Relaxed structures: Ga3Al2N4P

Hydrostatic pressure was applied to Ga3Al2N4P. The atoms and the lattice relaxed at each pressure.

Ga3Al2N4P (R3m), at 3 GPa, relaxed in r2SCAN (VASP):
{"group": "R3m", "cell": {"a": 3.239, "c": 40.544}, "sites": [["Al", "3a", 0, 0, 0.0012], ["Al", "3a", 0, 0, 0.3951], ["Ga", "3a", 0, 0, 0.2094], ["Ga", "3a", 0, 0, 0.6057], ["Ga", "3a", 0, 0, 0.7905], ["N", "3a", 0, 0, 0.0478], ["N", "3a", 0, 0, 0.257], ["N", "3a", 0, 0, 0.4415], ["N", "3a", 0, 0, 0.654], ["P", "3a", 0, 0, 0.8478]]}

Ga3Al2N4P (R3m), at 3 GPa, relaxed in PBEsol (VASP):
{"group": "R3m", "cell": {"a": 3.232, "c": 40.568}, "sites": [["Al", "3a", 0, 0, 0.6049], ["Al", "3a", 0, 0, 0.9989], ["Ga", "3a", 0, 0, 0.2096], ["Ga", "3a", 0, 0, 0.3943], ["Ga", "3a", 0, 0, 0.7903], ["N", "3a", 0, 0, 0.3461], ["N", "3a", 0, 0, 0.5583], ["N", "3a", 0, 0, 0.7429], ["N", "3a", 0, 0, 0.9522], ["P", "3a", 0, 0, 0.1524]]}

Ga3Al2N4P (R3m), at 6 GPa, relaxed in r2SCAN (VASP):
{"group": "R3m", "cell": {"a": 3.219, "c": 40.354}, "sites": [["Al", "3a", 0, 0, 0.0012], ["Al", "3a", 0, 0, 0.3951], ["Ga", "3a", 0, 0, 0.2095], ["Ga", "3a", 0, 0, 0.6057], ["Ga", "3a", 0, 0, 0.7905], ["N", "3a", 0, 0, 0.0478], ["N", "3a", 0, 0, 0.2571], ["N", "3a", 0, 0, 0.4415], ["N", "3a", 0, 0, 0.654], ["P", "3a", 0, 0, 0.8477]]}

Ga3Al2N4P (R3m), at 6 GPa, relaxed in PBEsol (VASP):
{"group": "R3m", "cell": {"a": 3.21, "c": 40.393}, "sites": [["Al", "3a", 0, 0, 0.0011], ["Al", "3a", 0, 0, 0.395], ["Ga", "3a", 0, 0, 0.2098], ["Ga", "3a", 0, 0, 0.6058], ["Ga", "3a", 0, 0, 0.7903], ["N", "3a", 0, 0, 0.0478], ["N", "3a", 0, 0, 0.2572], ["N", "3a", 0, 0, 0.4416], ["N", "3a", 0, 0, 0.6539], ["P", "3a", 0, 0, 0.8474]]}

Ga3Al2N4P (R3m), at 9 GPa, relaxed in r2SCAN (VASP):
{"group": "R3m", "cell": {"a": 3.201, "c": 40.174}, "sites": [["Al", "3a", 0, 0, 0.6049], ["Al", "3a", 0, 0, 0.9988], ["Ga", "3a", 0, 0, 0.2095], ["Ga", "3a", 0, 0, 0.3942], ["Ga", "3a", 0, 0, 0.7905], ["N", "3a", 0, 0, 0.3459], ["N", "3a", 0, 0, 0.5585], ["N", "3a", 0, 0, 0.7429], ["N", "3a", 0, 0, 0.9522], ["P", "3a", 0, 0, 0.1525]]}

Ga3Al2N4P (R3m), at 9 GPa, relaxed in PBEsol (VASP):
{"group": "R3m", "cell": {"a": 3.187, "c": 40.268}, "sites": [["Al", "3a", 0, 0, 0.0012], ["Al", "3a", 0, 0, 0.395], ["Ga", "3a", 0, 0, 0.21], ["Ga", "3a", 0, 0, 0.606], ["Ga", "3a", 0, 0, 0.7902], ["N", "3a", 0, 0, 0.0478], ["N", "3a", 0, 0, 0.2572], ["N", "3a", 0, 0, 0.4415], ["N", "3a", 0, 0, 0.654], ["P", "3a", 0, 0, 0.8471]]}
